Computed properties of MoZr2TiSi8 (Amm2)

This crystal was modelled from HfZr2TiSi8 (Amm2; itself made from TiSi2 by substitution) by replacing Hf by Mo.

Method
We optimised the atoms and lattice with plane-wave r2SCAN in VASP, keeping the symmetry. We then ran WC (GPAW) on the result. For comparison we relaxed it with PBEsol (VASP) and the machine-learned potential PET-OMAD-S.

Computing times, on virtual CPUs of a shared Intel Xeon server
Method | k-points | One run
r2SCAN (VASP) | 9×9×5 | not given
r2SCAN (GPAW) | 9×9×5 | 10 min on 8 CPUs
PBEsol (VASP) | 9×9×5 | not given
WC (GPAW) | 9×9×5 | 5.7 min on 6 CPUs
LAK (VASP) | 9×9×5 | not given
PET-OMAD-S | n/a | under 1 s on 1 CPU
One run is the wall time to compute the 12-atom cell from scratch, at fixed geometry with those k-points, plus any analysis of its bands, orbitals and charges, which differs between methods.

The density of states is a broadened average over interpolated bands, and can be 20% or more from the value at the Fermi level itself.

Structure
The crystal is orthorhombic (Amm2). Its primitive cell in fractional coordinates:
a, b, c = 3.597, 7.339, 7.215 Å; α, β, γ = 90°, 90°, 104.19°
Si 0.5489 0.0978 0.5
Si 0.4369 0.8738 0.2521
Si 0.2557 0.5113 0.5
Si 0.757 0.5141 0.2491
Si 0.5448 0.0896 0
Si 0.4369 0.8738 0.7479
Si 0.2585 0.517 0
Si 0.757 0.5141 0.7509
Ti 0.8979 0.7958 0
Zr 0.1074 0.2148 0.2517
Zr 0.1074 0.2148 0.7483
Mo 0.8916 0.7832 0.5

Properties
Property | Method and value
Formation energy (eV/atom) | r2SCAN gives −0.460, PBEsol gives −0.581, PET-OMAD-S gives −0.612
Volume per atom (Å³) | r2SCAN gives 15.39, PBEsol gives 15.07, PET-OMAD-S gives 15.01
Bulk modulus (GPa) | PET-OMAD-S gives 141
Density of states within 0.4 eV of E_F (states/eV per atom) | r2SCAN gives 0.42, PBEsol gives 0.45, WC gives 0.46

It has no band gap in r2SCAN.

Stability
At 0 K, PET-OMAD-S finds it unstable, with imaginary vibration in a supercell of 24 atoms (down to 74i cm⁻¹).